Relaxed structures: Ba3MgO

Biaxial strain was applied to Ba3MgO in the (001) plane. Positive strain is tensile. Indices refer to the conventional cell of the ordered crystal (Pm-3m). The atoms and the rest of the lattice relaxed, so that the only stress is the imposed one.

Ba3MgO (Pm-3m), relaxed in SOGGA (VASP):
{"group": "Pm-3m", "cell": {"a": 5.48}, "sites": [["Ba", "3c", 0, 0.5, 0.5], ["Mg", "1a", 0, 0, 0], ["O", "1b", 0.5, 0.5, 0.5]]}

Ba3MgO (Pm-3m), relaxed in optB88-vdW (VASP):
{"group": "Pm-3m", "cell": {"a": 5.553}, "sites": [["Ba", "3c", 0, 0.5, 0.5], ["Mg", "1a", 0, 0, 0], ["O", "1b", 0.5, 0.5, 0.5]]}

Ba3MgO (Pm-3m), relaxed in SCAN (VASP):
{"group": "Pm-3m", "cell": {"a": 5.574}, "sites": [["Ba", "3c", 0, 0.5, 0.5], ["Mg", "1a", 0, 0, 0], ["O", "1b", 0.5, 0.5, 0.5]]}

Ba3MgO (Pm-3m), relaxed in LDA (SIESTA):
{"group": "Pm-3m", "cell": {"a": 5.409}, "sites": [["Ba", "3c", 0, 0.5, 0.5], ["Mg", "1a", 0, 0, 0], ["O", "1b", 0.5, 0.5, 0.5]]}

Ba3MgO (Pm-3m), -2% biaxial strain in the (001) plane, relaxed in r2SCAN (our DFT code):
{"group": "P4/mmm", "cell": {"a": 5.482, "c": 5.771}, "sites": [["Ba", "1c", 0.5, 0.5, 0], ["Ba", "2e", 0, 0.5, 0.5], ["Mg", "1a", 0, 0, 0], ["O", "1d", 0.5, 0.5, 0.5]]}

Ba3MgO (Pm-3m), -2% biaxial strain in the (001) plane, relaxed in PBEsol (our DFT code):
{"group": "P4/mmm", "cell": {"a": 5.387, "c": 5.656}, "sites": [["Ba", "1c", 0.5, 0.5, 0], ["Ba", "2e", 0, 0.5, 0.5], ["Mg", "1a", 0, 0, 0], ["O", "1d", 0.5, 0.5, 0.5]]}

Ba3MgO (Pm-3m), -2% biaxial strain in the (001) plane, relaxed in SOGGA (VASP):
{"group": "P4/mmm", "cell": {"a": 5.37, "c": 5.634}, "sites": [["Ba", "1c", 0.5, 0.5, 0], ["Ba", "2e", 0, 0.5, 0.5], ["Mg", "1a", 0, 0, 0], ["O", "1d", 0.5, 0.5, 0.5]]}

Ba3MgO (Pm-3m), -2% biaxial strain in the (001) plane, relaxed in optB88-vdW (VASP):
{"group": "P4/mmm", "cell": {"a": 5.442, "c": 5.712}, "sites": [["Ba", "1c", 0.5, 0.5, 0], ["Ba", "2e", 0, 0.5, 0.5], ["Mg", "1a", 0, 0, 0], ["O", "1d", 0.5, 0.5, 0.5]]}

Ba3MgO (Pm-3m), -2% biaxial strain in the (001) plane, relaxed in SCAN (VASP):
{"group": "P4/mmm", "cell": {"a": 5.463, "c": 5.775}, "sites": [["Ba", "1c", 0.5, 0.5, 0], ["Ba", "2e", 0, 0.5, 0.5], ["Mg", "1a", 0, 0, 0], ["O", "1d", 0.5, 0.5, 0.5]]}

Ba3MgO (Pm-3m), -2% biaxial strain in the (001) plane, relaxed in HSE06 (our DFT code):
{"group": "P4/mmm", "cell": {"a": 5.489, "c": 5.831}, "sites": [["Ba", "1c", 0.5, 0.5, 0], ["Ba", "2e", 0, 0.5, 0.5], ["Mg", "1a", 0, 0, 0], ["O", "1d", 0.5, 0.5, 0.5]]}

Ba3MgO (Pm-3m), -2% biaxial strain in the (001) plane, relaxed in LDA (SIESTA):
{"group": "P4/mmm", "cell": {"a": 5.302, "c": 5.567}, "sites": [["Ba", "1c", 0.5, 0.5, 0], ["Ba", "2e", 0, 0.5, 0.5], ["Mg", "1a", 0, 0, 0], ["O", "1d", 0.5, 0.5, 0.5]]}

Ba3MgO (Pm-3m), -1% biaxial strain in the (001) plane, relaxed in r2SCAN (our DFT code):
{"group": "P4/mmm", "cell": {"a": 5.538, "c": 5.679}, "sites": [["Ba", "1c", 0.5, 0.5, 0], ["Ba", "2e", 0, 0.5, 0.5], ["Mg", "1a", 0, 0, 0], ["O", "1d", 0.5, 0.5, 0.5]]}

Ba3MgO (Pm-3m), -1% biaxial strain in the (001) plane, relaxed in PBEsol (our DFT code):
{"group": "P4/mmm", "cell": {"a": 5.442, "c": 5.575}, "sites": [["Ba", "1c", 0.5, 0.5, 0], ["Ba", "2e", 0, 0.5, 0.5], ["Mg", "1a", 0, 0, 0], ["O", "1d", 0.5, 0.5, 0.5]]}

Ba3MgO (Pm-3m), -1% biaxial strain in the (001) plane, relaxed in SOGGA (VASP):
{"group": "P4/mmm", "cell": {"a": 5.425, "c": 5.555}, "sites": [["Ba", "1c", 0.5, 0.5, 0], ["Ba", "2e", 0, 0.5, 0.5], ["Mg", "1a", 0, 0, 0], ["O", "1d", 0.5, 0.5, 0.5]]}

Ba3MgO (Pm-3m), -1% biaxial strain in the (001) plane, relaxed in optB88-vdW (VASP):
{"group": "P4/mmm", "cell": {"a": 5.497, "c": 5.631}, "sites": [["Ba", "1c", 0.5, 0.5, 0], ["Ba", "2e", 0, 0.5, 0.5], ["Mg", "1a", 0, 0, 0], ["O", "1d", 0.5, 0.5, 0.5]]}

Ba3MgO (Pm-3m), -1% biaxial strain in the (001) plane, relaxed in SCAN (VASP):
{"group": "P4/mmm", "cell": {"a": 5.519, "c": 5.674}, "sites": [["Ba", "1c", 0.5, 0.5, 0], ["Ba", "2e", 0, 0.5, 0.5], ["Mg", "1a", 0, 0, 0], ["O", "1d", 0.5, 0.5, 0.5]]}

Ba3MgO (Pm-3m), -1% biaxial strain in the (001) plane, relaxed in HSE06 (our DFT code):
{"group": "P4/mmm", "cell": {"a": 5.545, "c": 5.705}, "sites": [["Ba", "1c", 0.5, 0.5, 0], ["Ba", "2e", 0, 0.5, 0.5], ["Mg", "1a", 0, 0, 0], ["O", "1d", 0.5, 0.5, 0.5]]}

Ba3MgO (Pm-3m), -1% biaxial strain in the (001) plane, relaxed in LDA (SIESTA):
{"group": "P4/mmm", "cell": {"a": 5.356, "c": 5.486}, "sites": [["Ba", "1c", 0.5, 0.5, 0], ["Ba", "2e", 0, 0.5, 0.5], ["Mg", "1a", 0, 0, 0], ["O", "1d", 0.5, 0.5, 0.5]]}

Ba3MgO (Pm-3m), +1% biaxial strain in the (001) plane, relaxed in r2SCAN (our DFT code):
{"group": "P4/mmm", "cell": {"a": 5.65, "c": 5.518}, "sites": [["Ba", "1c", 0.5, 0.5, 0], ["Ba", "2e", 0, 0.5, 0.5], ["Mg", "1a", 0, 0, 0], ["O", "1d", 0.5, 0.5, 0.5]]}

Ba3MgO (Pm-3m), +1% biaxial strain in the (001) plane, relaxed in PBEsol (our DFT code):
{"group": "P4/mmm", "cell": {"a": 5.552, "c": 5.426}, "sites": [["Ba", "1c", 0.5, 0.5, 0], ["Ba", "2e", 0, 0.5, 0.5], ["Mg", "1a", 0, 0, 0], ["O", "1d", 0.5, 0.5, 0.5]]}

Ba3MgO (Pm-3m), +1% biaxial strain in the (001) plane, relaxed in SOGGA (VASP):
{"group": "P4/mmm", "cell": {"a": 5.535, "c": 5.41}, "sites": [["Ba", "1c", 0.5, 0.5, 0], ["Ba", "2e", 0, 0.5, 0.5], ["Mg", "1a", 0, 0, 0], ["O", "1d", 0.5, 0.5, 0.5]]}

Ba3MgO (Pm-3m), +1% biaxial strain in the (001) plane, relaxed in optB88-vdW (VASP):
{"group": "P4/mmm", "cell": {"a": 5.608, "c": 5.48}, "sites": [["Ba", "1c", 0.5, 0.5, 0], ["Ba", "2e", 0, 0.5, 0.5], ["Mg", "1a", 0, 0, 0], ["O", "1d", 0.5, 0.5, 0.5]]}

Ba3MgO (Pm-3m), +1% biaxial strain in the (001) plane, relaxed in SCAN (VASP):
{"group": "P4/mmm", "cell": {"a": 5.63, "c": 5.492}, "sites": [["Ba", "1c", 0.5, 0.5, 0], ["Ba", "2e", 0, 0.5, 0.5], ["Mg", "1a", 0, 0, 0], ["O", "1d", 0.5, 0.5, 0.5]]}

Ba3MgO (Pm-3m), +1% biaxial strain in the (001) plane, relaxed in HSE06 (our DFT code):
{"group": "P4/mmm", "cell": {"a": 5.657, "c": 5.508}, "sites": [["Ba", "1c", 0.5, 0.5, 0], ["Ba", "2e", 0, 0.5, 0.5], ["Mg", "1a", 0, 0, 0], ["O", "1d", 0.5, 0.5, 0.5]]}

Ba3MgO (Pm-3m), +1% biaxial strain in the (001) plane, relaxed in LDA (SIESTA):
{"group": "P4/mmm", "cell": {"a": 5.464, "c": 5.339}, "sites": [["Ba", "1c", 0.5, 0.5, 0], ["Ba", "2e", 0, 0.5, 0.5], ["Mg", "1a", 0, 0, 0], ["O", "1d", 0.5, 0.5, 0.5]]}

Ba3MgO (Pm-3m), +2% biaxial strain in the (001) plane, relaxed in r2SCAN (our DFT code):
{"group": "P4/mmm", "cell": {"a": 5.706, "c": 5.453}, "sites": [["Ba", "1c", 0.5, 0.5, 0], ["Ba", "2e", 0, 0.5, 0.5], ["Mg", "1a", 0, 0, 0], ["O", "1d", 0.5, 0.5, 0.5]]}

Ba3MgO (Pm-3m), +2% biaxial strain in the (001) plane, relaxed in PBEsol (our DFT code):
{"group": "P4/mmm", "cell": {"a": 5.607, "c": 5.363}, "sites": [["Ba", "1c", 0.5, 0.5, 0], ["Ba", "2e", 0, 0.5, 0.5], ["Mg", "1a", 0, 0, 0], ["O", "1d", 0.5, 0.5, 0.5]]}

Ba3MgO (Pm-3m), +2% biaxial strain in the (001) plane, relaxed in SOGGA (VASP):
{"group": "P4/mmm", "cell": {"a": 5.589, "c": 5.347}, "sites": [["Ba", "1c", 0.5, 0.5, 0], ["Ba", "2e", 0, 0.5, 0.5], ["Mg", "1a", 0, 0, 0], ["O", "1d", 0.5, 0.5, 0.5]]}

Ba3MgO (Pm-3m), +2% biaxial strain in the (001) plane, relaxed in optB88-vdW (VASP):
{"group": "P4/mmm", "cell": {"a": 5.664, "c": 5.417}, "sites": [["Ba", "1c", 0.5, 0.5, 0], ["Ba", "2e", 0, 0.5, 0.5], ["Mg", "1a", 0, 0, 0], ["O", "1d", 0.5, 0.5, 0.5]]}

Ba3MgO (Pm-3m), +2% biaxial strain in the (001) plane, relaxed in SCAN (VASP):
{"group": "P4/mmm", "cell": {"a": 5.686, "c": 5.432}, "sites": [["Ba", "1c", 0.5, 0.5, 0], ["Ba", "2e", 0, 0.5, 0.5], ["Mg", "1a", 0, 0, 0], ["O", "1d", 0.5, 0.5, 0.5]]}

Ba3MgO (Pm-3m), +2% biaxial strain in the (001) plane, relaxed in HSE06 (our DFT code):
{"group": "P4/mmm", "cell": {"a": 5.713, "c": 5.436}, "sites": [["Ba", "1c", 0.5, 0.5, 0], ["Ba", "2e", 0, 0.5, 0.5], ["Mg", "1a", 0, 0, 0], ["O", "1d", 0.5, 0.5, 0.5]]}

Ba3MgO (Pm-3m), +2% biaxial strain in the (001) plane, relaxed in LDA (SIESTA):
{"group": "P4/mmm", "cell": {"a": 5.518, "c": 5.277}, "sites": [["Ba", "1c", 0.5, 0.5, 0], ["Ba", "2e", 0, 0.5, 0.5], ["Mg", "1a", 0, 0, 0], ["O", "1d", 0.5, 0.5, 0.5]]}

Ba3MgO (Pm-3m), +2% biaxial strain in the (001) plane, other dimensions held, relaxed in r2SCAN (our DFT code):
{"group": "P4/mmm", "cell": {"a": 5.706, "c": 5.594}, "sites": [["Ba", "1c", 0.5, 0.5, 0], ["Ba", "2e", 0, 0.5, 0.5], ["Mg", "1a", 0, 0, 0], ["O", "1d", 0.5, 0.5, 0.5]]}

Ba3MgO (Pm-3m), +2% biaxial strain in the (001) plane, other dimensions held, relaxed in PBEsol (our DFT code):
{"group": "P4/mmm", "cell": {"a": 5.607, "c": 5.497}, "sites": [["Ba", "1c", 0.5, 0.5, 0], ["Ba", "2e", 0, 0.5, 0.5], ["Mg", "1a", 0, 0, 0], ["O", "1d", 0.5, 0.5, 0.5]]}

Ba3MgO (Pm-3m), +2% biaxial strain in the (001) plane, other dimensions held, relaxed in SOGGA (VASP):
{"group": "P4/mmm", "cell": {"a": 5.589, "c": 5.48}, "sites": [["Ba", "1c", 0.5, 0.5, 0], ["Ba", "2e", 0, 0.5, 0.5], ["Mg", "1a", 0, 0, 0], ["O", "1d", 0.5, 0.5, 0.5]]}

Ba3MgO (Pm-3m), +2% biaxial strain in the (001) plane, other dimensions held, relaxed in optB88-vdW (VASP):
{"group": "P4/mmm", "cell": {"a": 5.664, "c": 5.553}, "sites": [["Ba", "1c", 0.5, 0.5, 0], ["Ba", "2e", 0, 0.5, 0.5], ["Mg", "1a", 0, 0, 0], ["O", "1d", 0.5, 0.5, 0.5]]}

Ba3MgO (Pm-3m), +2% biaxial strain in the (001) plane, other dimensions held, relaxed in SCAN (VASP):
{"group": "P4/mmm", "cell": {"a": 5.686, "c": 5.574}, "sites": [["Ba", "1c", 0.5, 0.5, 0], ["Ba", "2e", 0, 0.5, 0.5], ["Mg", "1a", 0, 0, 0], ["O", "1d", 0.5, 0.5, 0.5]]}

Ba3MgO (Pm-3m), +2% biaxial strain in the (001) plane, other dimensions held, relaxed in HSE06 (our DFT code):
{"group": "P4/mmm", "cell": {"a": 5.713, "c": 5.601}, "sites": [["Ba", "1c", 0.5, 0.5, 0], ["Ba", "2e", 0, 0.5, 0.5], ["Mg", "1a", 0, 0, 0], ["O", "1d", 0.5, 0.5, 0.5]]}

Ba3MgO (Pm-3m), +2% biaxial strain in the (001) plane, other dimensions held, relaxed in LDA (SIESTA):
{"group": "P4/mmm", "cell": {"a": 5.518, "c": 5.41}, "sites": [["Ba", "1c", 0.5, 0.5, 0], ["Ba", "2e", 0, 0.5, 0.5], ["Mg", "1a", 0, 0, 0], ["O", "1d", 0.5, 0.5, 0.5]]}
